Relaxed structures: HfMoCN

Films of HfMoCN with (11-20) faces were cut to different thicknesses. Each has the bulk's composition, and bare surfaces. The in-plane lattice was held at the bulk's, and all atoms relaxed.

HfMoCN (P3m1), relaxed in LDA (Quantum ESPRESSO):
{"group": "P3m1", "cell": {"a": 2.95, "c": 5.695}, "sites": [["C", "1b", "1/3", "2/3", 0.4808], ["Hf", "1c", "2/3", "1/3", 0.751], ["Mo", "1c", "2/3", "1/3", 0.2517], ["N", "1b", "1/3", "2/3", 0.0166]]}

The (11-20) surface of HfMoCN (P3m1), 4.4 Å film, relaxed in LDA (Quantum ESPRESSO):
12
Lattice="5.6952 0 0 0 5.109 0 0 0 15.9477" pbc="T T F"
Hf 1.41 4.382 6.469
N 5.632 0.703 6.691
C 2.943 0.751 6.676
Mo 4.263 4.355 6.668
Hf 1.406 1.687 7.974
Mo 4.252 1.758 7.974
C 2.883 3.43 7.974
N 5.677 3.4 7.974
N 5.632 0.703 9.257
C 2.943 0.751 9.272
Mo 4.263 4.355 9.279
Hf 1.41 4.382 9.479

The (11-20) surface of HfMoCN (P3m1), 5.9 Å film, relaxed in LDA (Quantum ESPRESSO):
16
Lattice="5.6952 0 0 0 5.109 0 0 0 17.4216" pbc="T T F"
Hf 1.397 4.381 6.431
C 2.917 0.723 6.675
N 5.655 0.693 6.733
Mo 4.257 4.388 6.691
Hf 1.419 1.719 7.94
N 5.639 3.4 7.947
Mo 4.266 1.71 7.997
C 2.926 3.422 7.951
Mo 4.266 4.264 9.425
N 5.639 0.846 9.474
C 2.926 0.868 9.47
Hf 1.419 4.273 9.482
Mo 4.257 1.833 10.731
N 5.655 3.247 10.689
C 2.917 3.278 10.746
Hf 1.397 1.827 10.991

The (11-20) surface of HfMoCN (P3m1), 7.4 Å film, relaxed in LDA (Quantum ESPRESSO):
20
Lattice="5.6952 0 0 0 5.109 0 0 0 18.8954" pbc="T T F"
Hf 1.398 4.39 6.435
C 2.941 0.723 6.666
N 5.631 0.689 6.73
Mo 4.255 4.362 6.673
Hf 1.418 1.7 7.913
C 2.923 3.42 7.942
Mo 4.263 1.726 8.005
N 5.638 3.404 7.967
C 2.943 0.872 9.448
N 5.623 0.871 9.448
Hf 1.421 4.261 9.448
Mo 4.269 4.257 9.448
Mo 4.263 1.726 10.89
N 5.638 3.404 10.928
Hf 1.418 1.7 10.983
C 2.923 3.42 10.953
C 2.941 0.723 12.23
N 5.631 0.689 12.165
Mo 4.255 4.362 12.222
Hf 1.398 4.39 12.461

The (11-20) surface of HfMoCN (P3m1), 8.8 Å film, relaxed in LDA (Quantum ESPRESSO):
24
Lattice="5.6952 0 0 0 5.109 0 0 0 20.3693" pbc="T T F"
Hf 1.402 4.388 6.414
C 2.943 0.716 6.655
N 5.634 0.679 6.727
Mo 4.256 4.351 6.67
Hf 1.418 1.703 7.883
Mo 4.259 1.72 8.003
C 2.93 3.422 7.955
N 5.624 3.405 7.984
C 2.944 0.871 9.433
Hf 1.42 4.265 9.421
N 5.621 0.867 9.454
Mo 4.265 4.268 9.461
Hf 1.42 1.711 10.948
Mo 4.265 1.713 10.909
C 2.944 3.426 10.937
N 5.621 3.421 10.916
C 2.93 0.867 12.414
N 5.624 0.85 12.385
Mo 4.259 4.274 12.366
Hf 1.418 4.258 12.486
N 5.634 3.234 13.642
Mo 4.256 1.796 13.699
C 2.943 3.27 13.714
Hf 1.402 1.834 13.955
